Relaxed structures from a DFT study of Pt on Si's site in Si3N4 (P31c)

They can include metastable forms and reference structures, such as a clean host or a free molecule. Learned potentials proposed many of the starting structures, and made any amorphous part.

A periodic cell (N96PtSi71, charge +1, atomic moments summing to 0.8 μB), relaxed in r2SCAN:
168
Lattice="0 13.4278 0 11.6288 6.7139 0 -3.8763 6.7139 -11.2395" pbc="T T T"
Si 7.544 19.793 -11.21
N -2.895 8.958 -11.09
N 5.185 18.092 -11.061
N 1.255 11.314 -11.022
N 5.298 13.36 -11.021
N -2.425 13.525 -10.983
N 1.21 15.571 -11.025
N -2.62 18.014 -11.026
N 1.426 20.125 -11.022
N 5.075 22.274 -11.026
N 2.718 9.326 -9.707
N -1.665 11.133 -9.705
N 2.85 13.118 -9.707
N -1.149 16.058 -9.714
N 2.189 17.828 -9.712
N -1.036 19.852 -9.715
N 6.74 19.868 -9.686
N 6.064 24.524 -9.707
Si 1.322 12.305 -9.596
Si 6.115 12.825 -9.589
Si -1.615 12.887 -9.584
N 0.015 13.436 -9.59
N 7.761 13.388 -9.602
Si 0.32 15.139 -9.599
N 6.531 15.87 -9.561
Si -2.545 18.995 -9.601
Si 5.22 19.016 -9.604
Si 2.254 19.561 -9.601
N 3.89 20.13 -9.601
Si 4.191 21.836 -9.599
Si 8.058 15.065 -9.535
N 0.002 8.95 -8.757
N 3.839 15.657 -8.725
N 7.762 22.386 -8.736
Si -0.214 7.261 -8.433
Si 1.576 9.603 -8.433
Si -1.33 9.993 -8.424
Si 3.646 13.965 -8.422
Si -2.293 16.319 -8.435
Si 5.377 16.307 -8.367
Si 2.5 16.706 -8.427
Si 7.54 20.709 -8.401
Si 6.4 23.407 -8.427
N -2.603 8.817 -8.221
N 1.203 11.289 -8.215
N 5.292 13.436 -8.207
N -2.45 13.451 -8.201
N 1.227 15.55 -8.203
N -2.656 18.003 -8.209
N 5.09 18.005 -8.213
N 1.427 20.161 -8.216
N 5.123 22.249 -8.214
N -1.02 7.019 -6.9
N 2.182 9.027 -6.901
N -1.16 10.806 -6.899
N 6.593 10.808 -6.9
N 2.839 13.725 -6.893
N -1.682 15.743 -6.905
N 6.03 15.73 -6.864
N 2.711 17.531 -6.902
N 6.723 20.447 -6.89
Si 2.244 7.294 -6.787
Si 0.314 11.727 -6.787
Si 8.065 11.725 -6.793
N -0.002 13.427 -6.781
N 7.752 13.429 -6.794
Si -1.627 14.011 -6.782
Si 6.115 13.995 -6.779
Si 9.078 14.538 -6.78
Si 1.313 14.55 -6.786
Si 4.184 18.447 -6.79
N 3.874 20.145 -6.787
Si 5.191 21.265 -6.786
N 3.873 11.188 -5.936
N 0.002 17.908 -5.932
N 7.747 17.893 -5.937
Si -0.218 6.165 -5.618
Si 2.525 10.153 -5.626
Si 5.446 10.538 -5.623
Si 3.648 12.872 -5.615
Si -1.349 16.874 -5.637
Si 6.394 16.866 -5.608
Si 9.319 17.242 -5.627
Si 1.572 17.254 -5.623
Si 7.526 19.581 -5.624
N 1.423 6.695 -5.398
N 5.083 8.851 -5.405
N 1.245 11.313 -5.405
N 9.003 11.319 -5.413
N 5.293 13.397 -5.397
N 1.207 15.566 -5.403
N 8.955 15.556 -5.41
N 5.112 18.021 -5.408
N 9.169 20.113 -5.411
N -1.177 2.607 -4.116
N -1.027 6.41 -4.085
N 2.718 9.331 -4.098
N 6.057 11.112 -4.089
N 2.841 13.124 -4.081
N 6.59 16.042 -4.084
N 2.186 17.83 -4.089
N 9.951 17.812 -4.106
N 6.71 19.823 -4.102
Si 2.246 6.137 -3.975
N 3.873 6.713 -3.974
Si 4.189 8.414 -3.983
Si 1.311 12.306 -3.982
Si 9.07 12.304 -3.987
Si 6.116 12.842 -3.974
N -0.012 13.425 -3.974
N 7.749 13.422 -3.978
Si 0.296 15.127 -3.995
Si 8.06 15.124 -3.985
Si 5.185 19.016 -3.991
Si 9.993 19.539 -4.002
N 7.71 8.923 -3.191
N 0.01 8.959 -3.141
N 3.877 15.662 -3.139
Si 9.266 9.576 -2.88
Si 7.51 7.24 -2.826
Si -0.212 7.28 -2.823
Si 1.581 9.612 -2.826
Si 6.388 9.978 -2.822
Si 3.65 13.982 -2.81
Si 5.45 16.314 -2.811
Si 2.532 16.693 -2.834
Si 10.281 16.696 -2.821
N 1.426 6.734 -2.58
N 5.108 8.828 -2.59
N 1.214 11.294 -2.598
N 8.963 11.264 -2.619
N 5.286 13.441 -2.587
N 8.991 15.55 -2.607
N 1.224 15.56 -2.605
N 5.103 18.005 -2.604
N 9.135 20.08 -2.618
N 9.8 8.861 -1.387
N 2.778 4.064 -1.29
N 6.724 7.016 -1.28
N 2.208 9.042 -1.298
N 6.612 10.79 -1.285
N 2.831 13.782 -1.256
N 10.605 13.804 -1.285
N 6.06 15.734 -1.279
N 10.471 17.512 -1.282
Si 4.233 5.02 -1.181
N 3.887 6.711 -1.166
Si 9.97 7.169 -1.2
Si 2.27 7.318 -1.176
Si 5.199 7.841 -1.167
Si 0.324 11.699 -1.17
Si 8.089 11.712 -1.19
N -0.004 13.399 -1.167
N 7.754 13.417 -1.183
Si 6.124 13.999 -1.172
Si 1.273 14.546 -1.21
Si 9.047 14.565 -1.182
N 0.192 4.723 -0.382
N 3.885 11.205 -0.322
N 7.75 17.892 -0.318
Pt 10.595 10.07 -0.057
Si 1.683 3.888 -0.008
Si 7.521 6.148 -0.001
Si 2.544 10.156 -0.011
Si 5.459 10.544 -0.009
Si 3.658 12.889 -0.001
Si 6.404 16.857 -0.001
Si 9.322 17.245 -0.003

A periodic cell (N48PtSi35, charge -2), relaxed in r2SCAN:
84
Lattice="3.8763 -6.7139 5.6197 -7.7525 0 5.6197 -3.8763 -6.7139 -5.6197" pbc="T T T"
N -3.768 -6.838 -3.993
N -2.622 -8.889 -2.588
N -2.636 -4.581 -2.6
N -6.399 -6.8 -2.516
N -1.557 -11.281 -1.477
N -4.993 -9.337 -1.273
N -1.034 -6.331 -1.275
N -1.157 -2.641 -1.274
Si -3.527 -8.384 -1.197
N -3.901 -6.67 -1.215
N -8.806 -6.4 -1.249
Si -5.533 -6.107 -1.175
Si -2.58 -5.555 -1.161
N -5.63 -4.369 -1.229
Si -6.143 -9.599 -0.003
Si -7.954 -7.265 -0.006
Si -0.266 -7.216 0.01
Si -5.254 -3.261 0.011
Si -2.305 -2.845 0.031
N -2.64 -8.558 0.199
N -6.322 -6.718 0.234
N -2.679 -4.547 0.229
Pt -1.332 -10.076 0.455
N -5.564 -9.019 1.544
N -8.742 -7.057 1.54
N -5.032 -4.065 1.542
N -1.681 -2.263 1.544
Si -10.247 -7.932 1.638
N -1.038 -6.939 1.553
Si -1.606 -0.428 1.65
Si 0.339 -11.859 1.67
Si -2.543 -7.795 1.676
Si -5.495 -7.277 1.651
N -3.886 -6.665 1.698
Si -3.561 -4.982 1.659
N -1.345 -11.605 1.79
N -3.894 -11.186 2.54
N -7.754 -4.477 2.474
N 0.017 -4.471 2.487
Si -4.11 -12.879 2.839
Si -2.283 -10.533 2.774
Si -5.231 -10.153 2.828
Si -7.973 -6.165 2.816
Si -0.204 -6.15 2.823
Si 1.624 -3.867 2.824
Si -6.186 -3.823 2.794
Si -9.109 -3.438 2.797
Si -1.321 -3.413 2.794
N -6.506 -11.321 3.027
N 1.372 -6.827 3.017
N -6.332 -6.686 3.035
N -2.62 -4.569 3.039
N -6.547 -2.142 3.024
N -2.699 -8.821 3.06
N -5.547 -4.399 4.309
N -5.063 -9.326 4.36
N -1.028 -6.394 4.354
Si 2.249 -6.188 4.384
Si -6.482 -12.308 4.456
Si -3.587 -8.41 4.472
N -3.879 -6.698 4.481
Si -5.509 -6.127 4.454
Si -2.553 -5.575 4.456
Si -7.429 -1.734 4.463
N -7.739 -8.835 5.215
N -0.024 -8.951 5.319
N -3.839 -2.233 5.28
Si -6.243 -9.585 5.617
Si -0.22 -7.263 5.624
Si -5.18 -3.285 5.58
N 1.427 -6.794 5.785
N -6.342 -6.69 5.839
N -2.653 -4.572 5.847
N -6.464 -2.163 5.811
N -6.569 -11.292 5.856
N -2.652 -8.81 5.858
N -5.556 -9.038 7.131
N -5.022 -4.083 7.096
Si -5.532 -7.305 7.244
N -1.04 -7.008 7.16
Si -2.573 -7.82 7.273
N -3.897 -6.707 7.276
Si -3.576 -5.003 7.271
N -3.865 -6.772 10.08

A periodic cell (N48PtSi35, charge -2), relaxed in r2SCAN:
84
Lattice="3.8763 -6.7139 5.6197 -7.7525 0 5.6197 -3.8763 -6.7139 -5.6197" pbc="T T T"
N -3.834 -6.726 -4.026
N -2.691 -8.827 -2.621
N -6.332 -6.695 -2.584
N -2.568 -4.589 -2.617
N -1.628 -11.194 -1.5
N -5.012 -9.31 -1.282
N -8.768 -6.457 -1.303
N -1.027 -6.381 -1.285
N -1.148 -2.602 -1.278
Si -3.534 -8.358 -1.161
N -3.898 -6.635 -1.221
Si -5.52 -6.094 -1.158
Si -2.556 -5.558 -1.189
N -5.76 -4.375 -1.061
Si -6.147 -9.581 -0.002
Si -7.952 -7.267 -0.007
Si -0.271 -7.345 -0.032
Si -2.303 -2.864 -0.002
Si -5.251 -3.225 0.075
N -2.665 -8.608 0.203
N -6.313 -6.753 0.221
N -2.67 -4.551 0.217
Pt -1.163 -10.4 0.315
N -5.572 -9.006 1.547
N -8.747 -7.036 1.53
N -1.009 -7.023 1.538
N -1.686 -2.286 1.529
Si 0.343 -11.721 1.588
Si -10.292 -7.832 1.626
Si -2.564 -7.804 1.629
N -4.997 -4.018 1.594
Si -1.601 -0.537 1.636
Si -5.493 -7.268 1.652
N -3.886 -6.649 1.702
Si -3.55 -4.972 1.66
N -1.181 -11.109 2.094
N 0.001 -4.464 2.449
N -7.72 -4.457 2.495
N -3.915 -11.17 2.556
Si -4.084 -12.869 2.813
Si -5.248 -10.122 2.83
Si -0.202 -6.155 2.788
Si -7.971 -6.147 2.81
Si -6.171 -3.794 2.828
Si 1.574 -3.787 2.764
Si -9.078 -3.427 2.794
Si -1.321 -3.411 2.807
N -6.513 -11.291 3.045
Si -2.4 -10.499 3.006
N 1.405 -6.755 3.018
N -6.324 -6.665 3.026
N -2.611 -4.56 3.039
N -6.538 -2.106 3.028
N -2.67 -8.797 3.06
N -4.996 -9.283 4.333
N -1.014 -6.373 4.337
N -5.563 -4.382 4.343
Si 2.277 -6.128 4.401
Si -6.39 -12.293 4.467
Si -3.556 -8.353 4.47
N -3.874 -6.659 4.483
Si -5.52 -6.119 4.461
Si -2.543 -5.553 4.459
Si -7.426 -1.681 4.455
N -7.655 -8.957 5.127
N -0.011 -8.932 5.314
N -3.847 -2.233 5.278
Si -6.134 -9.619 5.602
Si -0.205 -7.234 5.609
Si -5.201 -3.251 5.591
N -6.353 -6.736 5.823
N 1.444 -6.729 5.812
N -6.477 -2.104 5.816
N -6.235 -11.335 5.88
N -2.63 -8.755 5.865
N -2.639 -4.555 5.856
N -5.534 -9.015 7.14
N -1.019 -6.982 7.143
N -5.028 -4.054 7.102
Si -5.522 -7.288 7.24
Si -2.561 -7.78 7.28
N -3.89 -6.675 7.276
Si -3.574 -4.973 7.278
N -3.839 -6.704 10.074

A periodic cell (N48PtSi35, charge -3, atomic moments summing to 0.8 μB), relaxed in r2SCAN:
84
Lattice="3.8763 -6.7139 5.6197 -7.7525 0 5.6197 -3.8763 -6.7139 -5.6197" pbc="T T T"
N -3.89 -6.674 -4.036
N -2.817 -8.762 -2.706
N -6.354 -6.689 -2.587
N -2.578 -4.621 -2.606
N -5.051 -9.3 -1.267
N -8.784 -6.381 -1.27
N -1.039 -6.373 -1.259
N -1.144 -2.663 -1.28
Si -3.557 -8.375 -1.178
N -3.922 -6.639 -1.219
Si -5.529 -6.086 -1.17
Si -2.577 -5.576 -1.174
N -5.675 -4.362 -1.181
Pt -1.762 -10.196 -0.375
Si -6.179 -9.591 0.007
Si -0.269 -7.287 0.021
Si -7.968 -7.237 -0.01
Si -5.254 -3.244 0.033
Si -2.302 -2.883 0.009
N -6.328 -6.714 0.231
N -2.675 -4.563 0.227
N -2.769 -8.543 0.262
N -8.776 -7.014 1.524
N -1.678 -2.307 1.536
Si 0.27 -11.674 1.643
N -5.597 -9.006 1.554
Si -10.343 -7.791 1.578
N -1.049 -6.943 1.563
N -5.015 -4.049 1.557
Si -1.625 -0.55 1.643
Si -2.572 -7.76 1.683
Si -5.508 -7.267 1.659
N -3.909 -6.636 1.732
Si -3.551 -4.972 1.671
N -1.098 -10.798 1.769
N -3.853 -11.15 2.511
N -7.73 -4.484 2.486
N 0.06 -4.481 2.587
Si -4.108 -12.828 2.822
Si -2.273 -10.481 2.842
Si -5.21 -10.141 2.819
Si -7.996 -6.165 2.829
Si -0.197 -6.171 2.846
Si -6.17 -3.832 2.808
Si -9.094 -3.459 2.779
Si -1.286 -3.425 2.833
Si 1.643 -3.748 2.946
N -6.438 -11.34 3.01
N -6.345 -6.68 3.047
N -2.605 -4.569 3.048
N -6.532 -2.154 3.007
N -2.684 -8.792 3.065
N 1.324 -6.965 3.053
N 2.624 -4.837 3.835
N -5.557 -4.386 4.342
N -5.033 -9.332 4.353
N -1.045 -6.395 4.376
Si 2.294 -6.339 4.366
Si -7.402 -1.78 4.447
Si -6.49 -12.308 4.457
Si -3.587 -8.394 4.473
N -3.893 -6.687 4.497
Si -5.53 -6.123 4.483
Si -2.569 -5.56 4.485
N -7.717 -8.875 5.231
N -0.011 -8.947 5.331
N -3.856 -2.199 5.264
Si -6.253 -9.609 5.596
Si -0.229 -7.255 5.634
Si -5.189 -3.243 5.609
N -6.527 -11.305 5.842
N 1.428 -6.769 5.813
N -6.474 -2.123 5.811
N -2.638 -8.779 5.86
N -6.358 -6.681 5.874
N -2.706 -4.558 5.87
N -5.519 -9.06 7.11
N -5.027 -3.962 7.136
N -1.037 -6.992 7.167
Si -2.584 -7.794 7.281
Si -5.547 -7.334 7.254
N -3.922 -6.693 7.3
Si -3.648 -4.961 7.346
N -3.815 -6.85 10.093

A periodic cell (N48PtSi35, charge +2), relaxed in HSE06:
84
Lattice="3.8763 -6.7139 5.6197 -7.7525 0 5.6197 -3.8763 -6.7139 -5.6197" pbc="T T T"
N -3.884 -6.74 -3.973
N -2.66 -8.869 -2.611
N -6.335 -6.671 -2.586
N -2.597 -4.601 -2.591
N -1.741 -11.228 -1.417
N -5.027 -9.343 -1.279
N -1.026 -6.372 -1.285
N -1.163 -2.614 -1.264
Si -3.548 -8.44 -1.188
N -3.868 -6.73 -1.171
N -8.8 -6.353 -1.245
Si -5.506 -6.149 -1.151
Si -2.569 -5.591 -1.152
N -5.577 -4.408 -1.241
Pt -1.06 -10.145 -0.025
Si -6.182 -9.59 -0.006
Si -7.982 -7.253 0.008
Si -0.237 -7.09 0.037
Si -5.216 -3.269 0.024
Si -2.314 -2.889 0.011
N -2.571 -8.83 0.192
N -6.336 -6.738 0.225
N -2.68 -4.576 0.218
N -5.562 -9.024 1.529
N -8.805 -6.982 1.528
N -1.037 -7.013 1.548
N -5.031 -4.104 1.536
N -1.701 -2.317 1.54
Si -10.304 -7.851 1.632
Si -2.555 -7.851 1.641
Si -5.507 -7.294 1.642
N -3.871 -6.732 1.635
Si -3.565 -5.023 1.646
Si 0.342 -11.798 1.722
N -1.159 -10.853 1.698
Si -1.651 -0.596 1.655
N -3.901 -11.19 2.501
N -7.745 -4.469 2.485
N -0.046 -4.494 2.455
Si 1.502 -3.829 2.705
Si -4.109 -12.874 2.825
Si -5.245 -10.152 2.789
Si -0.252 -6.163 2.838
Si -7.967 -6.149 2.799
Si -6.171 -3.822 2.801
Si -9.069 -3.431 2.836
Si -1.376 -3.444 2.812
Si -2.388 -10.528 2.915
N -6.541 -11.288 3.024
N -2.66 -8.841 3.039
N -6.335 -6.699 3.031
N 1.386 -6.734 3.016
N -2.64 -4.608 3.031
N -6.552 -2.142 3.025
N -4.993 -9.35 4.334
N -5.56 -4.393 4.328
Si -6.478 -12.315 4.403
N -1.038 -6.404 4.363
Si 2.24 -6.261 4.425
Si -5.498 -6.116 4.435
Si -3.533 -8.386 4.463
N -3.88 -6.706 4.462
Si -2.565 -5.58 4.46
Si -7.425 -1.73 4.458
N -0.001 -8.947 5.316
N -7.621 -8.793 5.303
N -3.876 -2.218 5.304
Si -6.058 -9.562 5.627
Si -0.237 -7.266 5.637
Si -5.21 -3.27 5.596
N -6.815 -11.188 5.768
N -2.62 -8.817 5.846
N -6.322 -6.697 5.843
N 1.419 -6.739 5.842
N -2.681 -4.561 5.836
N -6.494 -2.122 5.836
N -5.055 -4.107 7.12
N -5.542 -9.027 7.161
N -1.032 -7.013 7.172
Si -3.578 -5.004 7.244
Si -2.559 -7.831 7.272
Si -5.498 -7.277 7.258
N -3.878 -6.707 7.277
N -3.874 -6.745 10.078

A periodic cell (N48PtSi35, charge +1, net moment 1 μB), relaxed in HSE06:
84
Lattice="3.8763 -6.7139 5.6197 -7.7525 0 5.6197 -3.8763 -6.7139 -5.6197" pbc="T T T"
N -3.874 -6.758 -3.972
N -2.657 -8.88 -2.604
N -6.351 -6.703 -2.571
N -2.615 -4.594 -2.61
N -1.819 -11.271 -1.36
N -5.019 -9.343 -1.275
N -1.023 -6.336 -1.284
N -1.164 -2.622 -1.269
Si -3.535 -8.432 -1.179
N -3.874 -6.72 -1.18
N -8.812 -6.359 -1.238
Si -5.512 -6.149 -1.153
Si -2.576 -5.578 -1.166
N -5.595 -4.413 -1.244
Pt -1.02 -10.082 -0.052
Si -6.177 -9.589 -0.005
Si -7.984 -7.255 0.012
Si -0.214 -7.064 0.031
Si -5.226 -3.28 0.016
Si -2.314 -2.886 0.012
N -2.547 -8.78 0.176
N -6.337 -6.739 0.231
N -2.686 -4.574 0.215
N -5.563 -9.024 1.533
N -8.798 -6.994 1.537
N -1.03 -6.992 1.544
N -5.033 -4.103 1.537
N -1.696 -2.329 1.544
Si -10.301 -7.864 1.64
Si -2.54 -7.844 1.624
Si -5.503 -7.293 1.648
N -3.869 -6.728 1.64
Si -3.563 -5.022 1.647
Si 0.297 -11.795 1.704
N -1.237 -10.996 1.654
Si -1.647 -0.603 1.666
N -3.913 -11.202 2.508
N -7.746 -4.463 2.476
N -0.033 -4.498 2.456
Si -4.116 -12.882 2.832
Si -5.242 -10.156 2.794
Si -0.239 -6.167 2.84
Si -7.966 -6.143 2.801
Si 1.523 -3.851 2.759
Si -6.173 -3.819 2.801
Si -1.358 -3.452 2.815
Si -9.082 -3.43 2.82
Si -2.372 -10.557 2.872
N -6.542 -11.288 3.028
N -2.646 -8.856 3.016
N 1.382 -6.766 3.027
N -6.329 -6.688 3.038
N -2.634 -4.607 3.033
N -6.556 -2.139 3.024
N -4.98 -9.35 4.329
N -5.55 -4.384 4.325
Si -6.492 -12.305 4.417
Si -3.52 -8.397 4.442
N -1.034 -6.41 4.366
Si 2.215 -6.253 4.444
Si -5.488 -6.107 4.444
N -3.871 -6.711 4.457
Si -2.559 -5.583 4.46
Si -7.432 -1.724 4.458
N -0.009 -8.96 5.315
N -7.577 -8.714 5.253
N -3.873 -2.22 5.308
Si -6.073 -9.535 5.611
Si -0.241 -7.281 5.643
Si -5.21 -3.27 5.607
N -6.802 -11.168 5.767
N -2.618 -8.817 5.839
N -2.681 -4.561 5.836
N -6.492 -2.122 5.832
N 1.413 -6.784 5.854
N -6.306 -6.625 5.871
N -5.532 -9.015 7.148
N -5.049 -4.096 7.136
N -1.038 -7.02 7.175
Si -2.566 -7.833 7.268
Si -5.5 -7.267 7.262
N -3.875 -6.702 7.279
Si -3.578 -5 7.25
N -3.886 -6.741 10.083

A periodic cell (N48PtSi35), relaxed in HSE06:
84
Lattice="3.8763 -6.7139 5.6197 -7.7525 0 5.6197 -3.8763 -6.7139 -5.6197" pbc="T T T"
N -3.864 -6.768 -3.971
N -2.662 -8.887 -2.604
N -6.369 -6.741 -2.554
N -2.627 -4.588 -2.622
N -1.89 -11.292 -1.306
N -5.013 -9.344 -1.27
N -1.02 -6.306 -1.281
N -5.61 -4.419 -1.25
N -1.164 -2.628 -1.272
Si -3.523 -8.427 -1.173
N -3.881 -6.713 -1.186
N -8.822 -6.368 -1.233
Si -5.519 -6.153 -1.158
Si -2.583 -5.568 -1.176
Pt -0.971 -10.028 -0.074
Si -6.172 -9.59 -0.003
Si -7.985 -7.258 0.016
Si -0.199 -7.047 0.028
Si -5.235 -3.293 0.006
Si -2.314 -2.88 0.014
N -2.521 -8.738 0.158
N -6.337 -6.741 0.237
N -2.69 -4.571 0.214
N -5.563 -9.025 1.538
N -8.79 -7.005 1.545
N -1.024 -6.972 1.543
N -5.035 -4.104 1.537
N -1.692 -2.333 1.549
N -1.296 -11.11 1.625
Si -10.301 -7.872 1.646
Si -2.524 -7.844 1.609
N -3.865 -6.727 1.644
Si -3.56 -5.022 1.647
Si 0.254 -11.784 1.693
Si -5.498 -7.292 1.653
Si -1.642 -0.599 1.673
N -3.922 -11.213 2.515
N -7.748 -4.459 2.47
N -0.025 -4.5 2.454
Si -4.121 -12.89 2.838
Si -2.353 -10.584 2.826
Si -5.237 -10.162 2.8
Si -0.229 -6.166 2.842
Si -7.965 -6.138 2.804
Si 1.537 -3.867 2.808
Si -6.175 -3.817 2.802
Si -1.345 -3.454 2.817
Si -9.093 -3.429 2.809
N -6.542 -11.29 3.031
N -2.637 -8.87 2.996
N 1.38 -6.786 3.035
N -6.323 -6.677 3.041
N -2.631 -4.605 3.035
N -6.56 -2.137 3.023
N -4.968 -9.353 4.326
N -5.542 -4.377 4.324
Si -6.501 -12.296 4.43
Si -3.51 -8.407 4.422
N -1.033 -6.415 4.369
N -3.864 -6.716 4.455
Si 2.191 -6.238 4.461
Si -5.481 -6.102 4.452
Si -2.554 -5.586 4.461
Si -7.438 -1.715 4.458
N -7.534 -8.649 5.205
N -0.018 -8.973 5.313
N -3.871 -2.223 5.314
Si -6.085 -9.515 5.6
Si -0.244 -7.295 5.645
Si -5.212 -3.271 5.618
N -6.786 -11.156 5.768
N -2.618 -8.819 5.833
N -2.682 -4.562 5.837
N -6.49 -2.119 5.827
N 1.409 -6.831 5.858
N -6.295 -6.572 5.892
N -5.522 -9.006 7.139
N -1.043 -7.029 7.176
N -5.045 -4.087 7.151
Si -2.572 -7.835 7.263
Si -5.502 -7.259 7.267
N -3.873 -6.699 7.279
Si -3.58 -4.997 7.256
N -3.899 -6.734 10.087

A periodic cell (N48PtSi35, charge -1, net moment 1 μB), relaxed in HSE06:
84
Lattice="3.8763 -6.7139 5.6197 -7.7525 0 5.6197 -3.8763 -6.7139 -5.6197" pbc="T T T"
N -3.856 -6.772 -3.974
N -2.67 -8.885 -2.61
N -2.623 -4.586 -2.605
N -6.381 -6.756 -2.539
N -1.737 -11.272 -1.428
N -5.009 -9.344 -1.271
N -1.02 -6.297 -1.281
N -1.166 -2.629 -1.28
Si -3.509 -8.435 -1.161
N -3.876 -6.712 -1.178
N -8.833 -6.361 -1.222
Si -2.573 -5.565 -1.165
N -5.643 -4.422 -1.183
Si -5.518 -6.155 -1.15
Si -6.166 -9.587 -0.002
Si -7.984 -7.255 0.015
Si -0.193 -7.157 -0.035
Si -5.236 -3.282 0.033
Si -2.313 -2.874 0.013
Pt -0.978 -10.042 0.104
N -2.566 -8.771 0.199
N -6.333 -6.752 0.24
N -2.691 -4.563 0.223
N -5.568 -9.024 1.545
N -8.785 -7.012 1.545
N -1.007 -7.01 1.512
N -1.691 -2.315 1.543
Si -10.301 -7.873 1.645
Si -2.522 -7.857 1.619
N -5.025 -4.09 1.558
Si 0.244 -11.785 1.724
Si -5.493 -7.289 1.657
N -3.859 -6.721 1.658
Si -3.556 -5.018 1.655
Si -1.644 -0.567 1.666
N -1.32 -11.201 1.758
N -0.015 -4.498 2.447
N -3.927 -11.206 2.54
N -7.755 -4.454 2.462
Si -5.243 -10.156 2.817
Si -0.222 -6.177 2.808
Si -7.97 -6.136 2.806
Si 1.564 -3.859 2.786
Si -6.184 -3.818 2.803
Si -9.108 -3.424 2.791
Si -1.329 -3.444 2.809
Si -4.126 -12.882 2.85
Si -2.359 -10.588 2.885
N -6.541 -11.294 3.032
N -2.631 -8.866 3.025
N 1.371 -6.811 3.028
N -6.313 -6.642 3.024
N -2.62 -4.597 3.034
N -6.56 -2.134 3.024
N -4.956 -9.361 4.341
N -5.547 -4.376 4.32
Si -6.523 -12.283 4.448
Si -3.516 -8.407 4.439
N -1.027 -6.411 4.351
Si 2.203 -6.199 4.426
N -3.861 -6.708 4.458
Si -5.484 -6.103 4.452
Si -2.547 -5.582 4.458
Si -7.442 -1.713 4.457
N -7.54 -8.669 4.948
N -0.018 -8.962 5.323
N -3.865 -2.219 5.297
Si -6.162 -9.485 5.557
Si -0.236 -7.277 5.637
Si -5.207 -3.262 5.597
N -6.803 -11.158 5.799
N -2.617 -8.806 5.849
N 1.412 -6.794 5.839
N -2.671 -4.562 5.839
N -6.486 -2.117 5.821
N -6.302 -6.61 5.869
N -5.559 -9.012 7.118
N -5.04 -4.078 7.111
N -1.041 -7.014 7.174
Si -2.572 -7.821 7.271
Si -5.516 -7.273 7.255
N -3.883 -6.697 7.28
Si -3.585 -4.991 7.259
N -3.899 -6.743 10.085

A periodic cell (N48PtSi35, charge -2), relaxed in HSE06:
84
Lattice="3.8763 -6.7139 5.6197 -7.7525 0 5.6197 -3.8763 -6.7139 -5.6197" pbc="T T T"
N -3.835 -6.769 -3.978
N -2.664 -8.885 -2.614
N -2.626 -4.572 -2.601
N -6.387 -6.765 -2.53
N -4.992 -9.341 -1.269
N -1.015 -6.289 -1.281
N -1.157 -2.635 -1.282
Si -3.481 -8.439 -1.151
N -3.866 -6.708 -1.177
N -8.836 -6.354 -1.219
Si -5.51 -6.151 -1.152
Si -2.567 -5.556 -1.165
N -5.645 -4.417 -1.173
Si -6.153 -9.582 -0.005
Si -7.976 -7.247 0.011
Si -0.19 -7.181 -0.04
Si -5.232 -3.276 0.034
Si -2.306 -2.859 0.016
Pt -0.927 -10.003 0.247
N -2.563 -8.765 0.219
N -6.324 -6.744 0.242
N -2.687 -4.55 0.223
N -5.567 -9.018 1.548
N -8.77 -7.019 1.546
N -1.016 -6.964 1.499
N -1.681 -2.292 1.541
Si -10.291 -7.875 1.646
Si -2.497 -7.857 1.622
N -5.018 -4.085 1.557
Si 0.24 -11.773 1.724
Si -5.481 -7.282 1.658
N -3.85 -6.714 1.67
Si -3.546 -5.013 1.657
Si -1.634 -0.523 1.654
N -1.36 -11.309 1.776
N -0.004 -4.489 2.441
N -7.753 -4.455 2.458
N -3.926 -11.196 2.552
Si -5.242 -10.148 2.827
Si -0.211 -6.171 2.798
Si -7.964 -6.139 2.81
Si 1.59 -3.866 2.778
Si -6.183 -3.817 2.795
Si -9.107 -3.419 2.78
Si -1.311 -3.431 2.803
Si -4.126 -12.872 2.856
Si -2.347 -10.586 2.88
N -6.531 -11.294 3.027
N -2.619 -8.861 3.034
N 1.344 -6.882 3.027
N -6.303 -6.632 3.023
N -2.614 -4.579 3.036
N -6.553 -2.133 3.018
N 2.229 -4.597 4.085
N -4.959 -9.351 4.346
N -1.025 -6.401 4.346
N -5.539 -4.369 4.308
Si -3.518 -8.405 4.441
Si 2.207 -6.192 4.383
Si -6.54 -12.271 4.454
N -3.855 -6.701 4.462
Si -5.481 -6.098 4.458
Si -2.541 -5.571 4.456
Si -7.436 -1.714 4.453
N -7.538 -8.664 4.898
N -0.016 -8.956 5.327
N -3.849 -2.207 5.276
Si -6.194 -9.477 5.557
Si -0.227 -7.266 5.63
Si -5.193 -3.248 5.577
N -6.771 -11.163 5.821
N 1.418 -6.789 5.816
N -2.664 -4.555 5.84
N -6.473 -2.111 5.812
N -2.612 -8.798 5.851
N -6.301 -6.593 5.873
N -5.529 -9.011 7.102
N -5.028 -4.055 7.078
N -1.038 -7.004 7.171
Si -2.572 -7.809 7.27
Si -5.522 -7.278 7.253
N -3.887 -6.688 7.281
Si -3.591 -4.979 7.264
N -3.893 -6.755 10.08
